CaNi4Sb12 (Im-3)

The starting structure is that of EuRu4Sb12 (Im-3), with Ru replaced by Ni, and Eu replaced by Ca.

VASP relaxed the atoms and the lattice in PBE, with PBE PAW potentials (Ca_pv, Ni_pv, Sb), a 520 eV cutoff, Gaussian smearing of 0.1 eV and 4×4×4 k-points along the computed cell's own vectors. The spins are collinear and spin–orbit coupling is left out, so no moment has an orbital part. An atom's moment is the part within a sphere round it, so the atoms' moments needn't add up to the cell's.

Computing times, on virtual CPUs of a shared Intel Xeon server
Method | k-points | Work | Runs | Total CPU time
PBE (VASP) | 4×4×4 | 1 cell of 17 atoms, relaxed | 4 | 99 min
A total includes any relaxation, mostly from another method's geometry, and further runs for band edges, spin states, other properties or references, whose cells and meshes can differ.

The PBE formation energy is against the pure elements, each relaxed by the same method, and has no fitted corrections. In a test on known compounds, such values lay typically 0.05 eV per atom from measured enthalpies, and over 0.18 in one case of ten. It doesn't show whether the crystal is stable against other compounds.

Property | Method and value
Net spin moment of the 17-atom cell | PBE gives 0.00 μB
Formation energy | PBE gives −0.218 eV/atom
Volume | PBE gives 23.77 Å³ per atom

In PBE the state given has no atom with a moment of 0.1 μB or more, and no gap or one of under 0.1 eV. Its spins started with sizes of 1.5 μB on Ni. The crystal was first relaxed from a start with parallel spins, and two other patterns of signs were then tried at that geometry. Both ended with much the same moments as the first. An order that wasn't tried may lie lower. The relaxation kept the symmetry of the atoms and their starting spins. Any distortions of under 0.02 Å were then averaged out.

The crystal is cubic, Im-3 (No. 204), with a = 9.315 Å. These and the sites are of the conventional cell, and the computed one has 17 atoms.

Element | Site | Position | Spin moment in PBE (μB)
Ca | 2a | 0, 0, 0 | 0.00
Ni | 8c | 1/4, 1/4, 1/4 | 0.00
Sb | 24g | 0, 0.3356, 0.1606 | 0.00